Relaxed structures: TiIr5

In TiIr5, every Ir atom was replaced by Co, Ni or Ru. Each began in the structure of TiIr5, and the atoms and the lattice relaxed within its symmetry.

TiIr5 (Cmmm), relaxed in HSE06:
{"group": "Cmmm", "cell": {"a": 3.826, "b": 11.529, "c": 3.832}, "sites": [["Ir", "2c", 0, 0.5, 0.5], ["Ir", "4i", 0, 0.336, 0], ["Ir", "4j", 0, 0.1677, 0.5], ["Ti", "2a", 0, 0, 0]]}

TiIr5 (Cmmm), relaxed in HSE03:
{"group": "Cmmm", "cell": {"a": 3.828, "b": 11.541, "c": 3.834}, "sites": [["Ir", "2c", 0, 0.5, 0.5], ["Ir", "4i", 0, 0.336, 0], ["Ir", "4j", 0, 0.1677, 0.5], ["Ti", "2a", 0, 0, 0]]}

TiNi5 (Cmmm), relaxed in HSE03:
{"group": "Cmmm", "cell": {"a": 3.544, "b": 10.49, "c": 3.578}, "sites": [["Ni", "2c", 0, 0.5, 0.5], ["Ni", "4i", 0, 0.3341, 0], ["Ni", "4j", 0, 0.1691, 0.5], ["Ti", "2a", 0, 0, 0]]}

TiRu5 (Cmmm), relaxed in r2SCAN:
{"group": "Cmmm", "cell": {"a": 3.785, "b": 11.766, "c": 3.768}, "sites": [["Ru", "2c", 0, 0.5, 0.5], ["Ru", "4i", 0, 0.3243, 0], ["Ru", "4j", 0, 0.1729, 0.5], ["Ti", "2a", 0, 0, 0]]}

TiRu5 (Cmmm), relaxed in PBEsol:
{"group": "Cmmm", "cell": {"a": 3.771, "b": 11.656, "c": 3.756}, "sites": [["Ru", "2c", 0, 0.5, 0.5], ["Ru", "4i", 0, 0.3253, 0], ["Ru", "4j", 0, 0.1722, 0.5], ["Ti", "2a", 0, 0, 0]]}

TiRu5 (Cmmm), relaxed in HSE06:
{"group": "Cmmm", "cell": {"a": 3.763, "b": 11.755, "c": 3.741}, "sites": [["Ru", "2c", 0, 0.5, 0.5], ["Ru", "4i", 0, 0.322, 0], ["Ru", "4j", 0, 0.1747, 0.5], ["Ti", "2a", 0, 0, 0]]}

TiRu5 (Cmmm), relaxed in HSE03:
{"group": "Cmmm", "cell": {"a": 3.764, "b": 11.766, "c": 3.742}, "sites": [["Ru", "2c", 0, 0.5, 0.5], ["Ru", "4i", 0, 0.3224, 0], ["Ru", "4j", 0, 0.1743, 0.5], ["Ti", "2a", 0, 0, 0]]}

TiCo5 (Cmmm), held on the lattice of TiIr5, spin-polarized, relaxed in r2SCAN (doubtful):
{"group": "Cmmm", "cell": {"a": 3.839, "b": 11.606, "c": 3.845}, "sites": [["Co", "2c", 0, 0.5, 0.5], ["Co", "4i", 0, 0.3273, 0], ["Co", "4j", 0, 0.1743, 0.5], ["Ti", "2a", 0, 0, 0]]}

TiCo5 (Cmmm), held on the lattice of TiIr5, spin-polarized, relaxed in PBEsol (doubtful):
{"group": "Cmmm", "cell": {"a": 3.824, "b": 11.555, "c": 3.826}, "sites": [["Co", "2c", 0, 0.5, 0.5], ["Co", "4i", 0, 0.3214, 0], ["Co", "4j", 0, 0.1787, 0.5], ["Ti", "2a", 0, 0, 0]]}
